Cubic AgRh5Se8 from first principles

The starting structure is a calculated one from the Alexandria database (agm006114928).

Method
The geometry is from r2SCAN (our DFT code, 500 eV cutoff) under symmetry constraints. Values from PBEsol (our DFT code), the machine-learned potential SevenNet-l3i5 and the hybrid HSE06 (our DFT code) follow a separate relaxation.

Computing times, on virtual CPUs of a shared AMD EPYC server
Method | k-points | One run
r2SCAN (our DFT code) | 5×5×5 | 69 s on 1 CPU
r2SCAN (VASP) | 5×5×5 | not given
PBEsol (our DFT code) | 5×5×5 | 44 s on 1 CPU
LAK (VASP) | 5×5×5 | not given
HSE06 (our DFT code) | 5×5×5 | 85 s on 8 CPUs
SevenNet-l3i5 | n/a | under 1 s on 1 CPU
One run is the wall time to compute the 14-atom cell from scratch, at fixed geometry with those k-points, plus any analysis of its bands, orbitals and charges, which differs between methods.

HSE06 tends to make a metal's bands too wide and its moments too large, so a GGA is often nearer to measurement. The density of states is a broadened average over interpolated bands, and can be 20% or more from the value at the Fermi level itself. The k-mesh alone can make changes of about 3% in the density of states, so its trend here is hardly resolved.

Structure
The crystal is cubic (F-43m). Its primitive cell in POSCAR format:
AgRh5Se8
1.0
0 5.2218 5.2218
5.2218 0 5.2218
5.2218 5.2218 0
Se Rh Ag
8 5 1
Direct
0.6161 0.1517 0.6161
0.6161 0.6161 0.1517
0.6161 0.6161 0.6161
0.1517 0.6161 0.6161
0.1398 0.5805 0.1398
0.1398 0.1398 0.5805
0.1398 0.1398 0.1398
0.5805 0.1398 0.1398
0.75 0.75 0.75
0.374 0.8779 0.374
0.374 0.374 0.8779
0.374 0.374 0.374
0.8779 0.374 0.374
0 0 0

Stability
At 0 K, HSE06 finds it unstable, with imaginary vibration at the zone centre (down to 187i cm⁻¹).

Properties
Method | Formation energy (eV/atom) | Bulk modulus (GPa) | Density of states within 0.4 eV of E_F (states/eV per atom)
r2SCAN | −0.432 | n/a | 0.52
PBEsol | −0.360 | 111 | 0.54
SevenNet-l3i5 | −0.377 | 99 | n/a
HSE06 | −0.523 | n/a | 0.42